Relaxed structures: CoSi

Films of CoSi with (001) faces were cut to different thicknesses. Each has the bulk's composition, and bare surfaces. The in-plane lattice was held at the bulk's, and all atoms relaxed.

The (001) surface of CoSi (P213), 13.3 Å film, relaxed in PBE (GPAW):
24
Lattice="4.441 0 0 0 4.441 0 0 0 25.0046" pbc="T T F"
Co 2.914 0.613 6.629
Si 3.718 2.819 6.588
Si 0.701 0.668 7.226
Co 1.539 2.853 7.427
Co 3.804 3.773 8.734
Si 2.917 1.515 8.756
Co 0.64 1.574 9.631
Si 1.528 3.751 9.569
Co 2.865 0.646 10.934
Si 3.746 2.915 10.982
Si 0.696 0.696 11.801
Co 1.578 2.865 11.855
Co 3.799 3.797 13.149
Si 2.916 1.525 13.204
Si 1.525 3.746 14.023
Co 0.645 1.574 14.071
Co 2.861 0.646 15.374
Si 3.748 2.911 15.436
Si 0.697 0.706 16.248
Co 1.583 2.889 16.271
Co 3.759 3.809 17.578
Si 2.922 1.552 17.779
Co 0.693 1.607 18.376
Si 1.498 3.843 18.417

The (001) surface of CoSi (P213), 17.7 Å film, relaxed in PBE (GPAW):
32
Lattice="4.441 0 0 0 4.441 0 0 0 29.4346" pbc="T T F"
Co 2.915 0.621 6.618
Si 3.717 2.825 6.582
Si 0.702 0.672 7.224
Co 1.538 2.856 7.419
Si 2.918 1.518 8.75
Co 3.803 3.776 8.728
Co 0.642 1.573 9.625
Si 1.527 3.751 9.564
Co 2.866 0.649 10.928
Si 3.745 2.916 10.973
Si 0.697 0.695 11.795
Co 1.576 2.864 11.849
Co 3.798 3.795 13.141
Si 2.916 1.523 13.193
Si 1.525 3.744 14.019
Co 0.644 1.577 14.072
Co 2.864 0.643 15.362
Si 3.745 2.917 15.416
Si 0.695 0.697 16.241
Co 1.577 2.866 16.294
Si 2.917 1.525 17.639
Co 3.797 3.797 17.586
Co 0.645 1.572 18.507
Si 1.524 3.745 18.461
Co 2.863 0.647 19.809
Si 3.748 2.91 19.871
Si 0.697 0.703 20.685
Co 1.583 2.886 20.707
Co 3.758 3.806 22.015
Si 2.923 1.548 22.211
Co 0.695 1.6 22.816
Si 1.496 3.837 22.853
